Trigonal ScAl4AgSe8 from first principles

ScAl4AgSe8 was derived from Sc5AgSe8 (F-43m) by replacing 80% of the Sc by Al in an ordered pattern.

Structure relaxed by HSE06 in our DFT code. Relaxed separately: r2SCAN (our DFT code) and the machine-learned potential PET-MAD-S 1.6.

Computing times, on virtual CPUs of a shared Intel Xeon server
Method | k-points | One run
HSE06 (our DFT code) | 2×2×2 | 84 s on 1 CPU
r2SCAN (our DFT code) | 4×4×4 | 70 s on 2 CPUs
SCAN+rVV10 (VASP) | 4×4×4 | not given
PET-MAD-S 1.6 | n/a | under 1 s on 1 CPU
One run is the wall time to compute the 14-atom cell from scratch, at fixed geometry with those k-points, plus any analysis of its bands, orbitals and charges, which differs between methods. Semilocal runs correct the energies, forces and stresses of HSE06 (our DFT code) for a coarse k-mesh, and a single run's time leaves them out.

The HSE06 k-mesh is coarse, which can put its gap about 0.05 eV off.

Property | Method and value
Band gap (eV) | HSE06 gives 1.21, r2SCAN gives 0.86
Formation energy (eV/atom) | HSE06 gives −1.034, r2SCAN gives −1.034, PET-MAD-S 1.6 gives −1.033
Volume per atom (Å³) | HSE06 gives 22.55, r2SCAN gives 22.60, PET-MAD-S 1.6 gives 22.58
Bulk modulus (GPa) | PET-MAD-S 1.6 gives 69
Harmonic-mean electron mass (m_e) | r2SCAN gives 0.156
Harmonic-mean hole mass (m_e) | r2SCAN gives 0.46

In HSE06 the gap is direct. PBEsol in our DFT code disagrees on the band gap, giving 0.38 eV.

At 0 K, HSE06 finds no imaginary vibration at the zone centre. Its HSE06 energy of mixing from Sc5AgSe8 and Al5AgSe8 in the F-43m structure is +14 meV/atom.

data_ScAl4AgSe8
_symmetry_space_group_name_H-M 'R3m'
_symmetry_Int_Tables_number 160
_cell_length_a 7.608
_cell_length_b 7.608
_cell_length_c 18.899
_cell_angle_alpha 90
_cell_angle_beta 90
_cell_angle_gamma 120
loop_
_atom_site_label
_atom_site_fract_x
_atom_site_fract_y
_atom_site_fract_z
Al1 0 0 0.249
Al2 0.5094 0.0189 0.1224
Sc1 0 0 0.6315
Se1 0.1745 0.349 0.2032
Se2 0 0 0.3845
Se3 0.3537 0.1769 0.0502
Se4 0 0 0.8621
Ag1 0 0 0.9955